Relaxed structures: Zr3Sn

The outermost plane of Sn on both faces of a (001) film of Zr3Sn was replaced by Al, Ge or Pb. The film has 16 atoms in its cell. They relaxed, at the in-plane lattice that an earlier step gave it.

A (001) film of Zr3Sn, about 10 Å thick, relaxed in PBEsol:
16
Lattice="6.0697 0.0002 0 -2.5301 5.5172 0 0 0 20.714" pbc="T T F"
Sn 3.213 1.833 6.295
Zr -1.142 4.627 6.62
Zr 0.153 1.975 6.665
Zr 1.808 4.555 6.665
Zr 1.81 0.914 8.984
Zr 3.464 3.492 8.984
Zr 4.903 0.749 9.089
Sn 0.38 3.65 9.156
Sn 3.16 1.867 11.558
Zr -1.364 4.769 11.625
Zr 0.076 2.026 11.73
Zr 1.73 4.604 11.73
Zr 1.731 0.963 14.049
Zr 3.386 3.542 14.049
Zr 4.682 0.89 14.094
Sn 0.327 3.684 14.419

A (001) film of Zr3Sn, about 10 Å thick, relaxed in r2SCAN:
16
Lattice="6.0697 0.0002 0 -2.5301 5.5172 0 0 0 20.714" pbc="T T F"
Sn 3.198 1.843 6.219
Zr -1.175 4.648 6.55
Zr 0.145 1.977 6.58
Zr 1.803 4.561 6.58
Zr 1.806 0.938 8.987
Zr 3.44 3.485 8.987
Zr 4.91 0.744 9.061
Sn 0.362 3.662 9.11
Sn 3.177 1.856 11.604
Zr 0.099 2.032 11.727
Zr 1.734 4.58 11.727
Zr -1.37 4.773 11.653
Zr 1.736 0.956 14.134
Zr 3.394 3.541 14.134
Zr 4.715 0.869 14.164
Sn 0.342 3.675 14.495

A (001) film of Zr3Sn, about 10 Å thick, with Al for the outermost Sn, relaxed in PBEsol:
16
Lattice="6.0697 0.0002 0 -2.5301 5.5172 0 0 0 21.1235" pbc="T T F"
Al 3.251 1.809 6.818
Zr 0.164 1.973 6.837
Zr 1.815 4.546 6.837
Zr -1.169 4.644 6.853
Zr 1.805 0.917 9.2
Zr 3.459 3.495 9.2
Zr 4.892 0.756 9.259
Sn 0.377 3.652 9.346
Sn 3.163 1.865 11.778
Zr 0.081 2.023 11.923
Zr 1.735 4.601 11.923
Zr -1.352 4.761 11.864
Zr 4.708 0.874 14.271
Zr 1.725 0.971 14.287
Zr 3.376 3.545 14.287
Al 0.289 3.709 14.305

A (001) film of Zr3Sn, about 10 Å thick, with Al for the outermost Sn, relaxed in r2SCAN:
16
Lattice="6.0697 0.0002 0 -2.5301 5.5172 0 0 0 21.1235" pbc="T T F"
Zr 0.16 1.966 6.719
Zr 1.819 4.552 6.719
Al 3.231 1.821 6.79
Zr -1.218 4.675 6.79
Zr 4.896 0.753 9.213
Zr 1.796 0.94 9.214
Zr 3.434 3.494 9.214
Sn 0.36 3.663 9.286
Sn 3.18 1.854 11.837
Zr 0.106 2.024 11.909
Zr 1.744 4.578 11.909
Zr -1.356 4.764 11.911
Zr 4.757 0.842 14.333
Al 0.308 3.696 14.333
Zr 1.721 0.965 14.404
Zr 3.38 3.551 14.404

A (001) film of Zr3Sn, about 10 Å thick, with Ge for the outermost Sn, relaxed in PBEsol:
16
Lattice="6.0697 0.0002 0 -2.5301 5.5172 0 0 0 21.1235" pbc="T T F"
Ge 3.284 1.787 6.811
Zr -1.142 4.627 6.83
Zr 0.107 1.95 6.882
Zr 1.812 4.608 6.882
Zr 1.857 0.907 9.166
Zr 3.489 3.452 9.166
Zr 4.928 0.733 9.333
Sn 0.402 3.636 9.359
Sn 3.137 1.882 11.764
Zr -1.388 4.785 11.791
Zr 0.051 2.066 11.957
Zr 1.683 4.61 11.957
Zr 1.728 0.91 14.242
Zr 3.433 3.568 14.242
Zr 4.682 0.891 14.293
Ge 0.255 3.73 14.313

A (001) film of Zr3Sn, about 10 Å thick, with Ge for the outermost Sn, relaxed in r2SCAN:
16
Lattice="6.0697 0.0002 0 -2.5301 5.5172 0 0 0 21.1235" pbc="T T F"
Ge 3.26 1.803 6.771
Zr 0.096 1.951 6.782
Zr 1.806 4.617 6.782
Zr -1.183 4.653 6.764
Zr 1.844 0.93 9.179
Zr 3.463 3.453 9.179
Zr 4.932 0.73 9.298
Sn 0.383 3.648 9.306
Sn 3.156 1.869 11.817
Zr -1.392 4.787 11.826
Zr 0.076 2.064 11.944
Zr 1.695 4.588 11.944
Zr 1.733 0.9 14.342
Zr 3.444 3.567 14.342
Zr 4.723 0.864 14.36
Ge 0.28 3.715 14.352

A (001) film of Zr3Sn, about 10 Å thick, with Pb for the outermost Sn, relaxed in PBEsol:
16
Lattice="6.0697 0.0002 0 -2.5301 5.5172 0 0 0 21.1235" pbc="T T F"
Pb 3.186 1.85 6.35
Zr -1.159 4.638 6.82
Zr 0.133 1.99 6.872
Zr 1.786 4.567 6.872
Zr 1.802 0.924 9.194
Zr 3.451 3.495 9.194
Zr 4.908 0.746 9.303
Sn 0.369 3.657 9.358
Sn 3.171 1.86 11.766
Zr -1.368 4.772 11.82
Zr 0.089 2.023 11.93
Zr 1.738 4.593 11.93
Zr 4.699 0.88 14.303
Zr 1.753 0.95 14.252
Zr 3.407 3.528 14.252
Pb 0.354 3.667 14.773

A (001) film of Zr3Sn, about 10 Å thick, with Pb for the outermost Sn, relaxed in r2SCAN:
16
Lattice="6.0697 0.0002 0 -2.5301 5.5172 0 0 0 21.1235" pbc="T T F"
Pb 3.171 1.86 6.267
Zr -1.191 4.658 6.746
Zr 0.124 1.993 6.789
Zr 1.779 4.574 6.789
Zr 1.799 0.949 9.195
Zr 3.427 3.487 9.195
Zr 4.914 0.741 9.278
Sn 0.351 3.669 9.313
Sn 3.188 1.849 11.81
Zr -1.375 4.776 11.845
Zr 0.112 2.03 11.928
Zr 1.741 4.569 11.928
Zr 1.76 0.943 14.334
Zr 3.416 3.524 14.334
Zr 4.731 0.859 14.377
Pb 0.368 3.658 14.856
